Relaxed structures: Ba2Zr6BCl17

Hydrostatic pressure was applied to Ba2Zr6BCl17. The atoms and the lattice relaxed at each pressure.

Ba2Zr6BCl17 (I4/m), relaxed in PBEsol (Quantum ESPRESSO):
{"group": "I4/m", "cell": {"a": 11.499, "c": 9.863}, "sites": [["B", "2a", 0, 0, 0], ["Ba", "4d", 0, 0.5, 0.25], ["Cl", "2b", 0, 0, 0.5], ["Cl", "8h", 0.092, 0.6317, 0.5], ["Cl", "8h", 0.135, 0.7205, 0], ["Cl", "16i", 0.0706, 0.2094, 0.2549], ["Zr", "4e", 0, 0, 0.2341], ["Zr", "8h", 0.0651, 0.1875, 0]]}

Ba2Zr6BCl17 (I4/m), at 0.5 GPa, relaxed in PBEsol (Quantum ESPRESSO):
{"group": "I4/m", "cell": {"a": 11.37, "c": 9.826}, "sites": [["B", "2a", 0, 0, 0], ["Ba", "4d", 0, 0.5, 0.25], ["Cl", "2b", 0, 0, 0.5], ["Cl", "8h", 0.0902, 0.6375, 0.5], ["Cl", "8h", 0.1319, 0.7155, 0], ["Cl", "16i", 0.0756, 0.21, 0.2555], ["Zr", "4e", 0, 0, 0.2345], ["Zr", "8h", 0.0688, 0.1884, 0]]}

Ba2Zr6BCl17 (I4/m), at 1 GPa, relaxed in PBEsol (Quantum ESPRESSO):
{"group": "I4/m", "cell": {"a": 11.266, "c": 9.789}, "sites": [["B", "2a", 0, 0, 0], ["Ba", "4d", 0, 0.5, 0.25], ["Cl", "2b", 0, 0, 0.5], ["Cl", "8h", 0.089, 0.6425, 0.5], ["Cl", "8h", 0.1287, 0.7114, 0], ["Cl", "16i", 0.08, 0.2103, 0.2561], ["Zr", "4e", 0, 0, 0.2349], ["Zr", "8h", 0.0721, 0.1888, 0]]}

Ba2Zr6BCl17 (I4/m), at 1.5 GPa, relaxed in PBEsol (Quantum ESPRESSO):
{"group": "I4/m", "cell": {"a": 11.183, "c": 9.753}, "sites": [["B", "2a", 0, 0, 0], ["Ba", "4d", 0, 0.5, 0.25], ["Cl", "2b", 0, 0, 0.5], ["Cl", "8h", 0.0883, 0.6468, 0.5], ["Cl", "8h", 0.126, 0.7082, 0], ["Cl", "16i", 0.0836, 0.2104, 0.2567], ["Zr", "4e", 0, 0, 0.2353], ["Zr", "8h", 0.0749, 0.1891, 0]]}
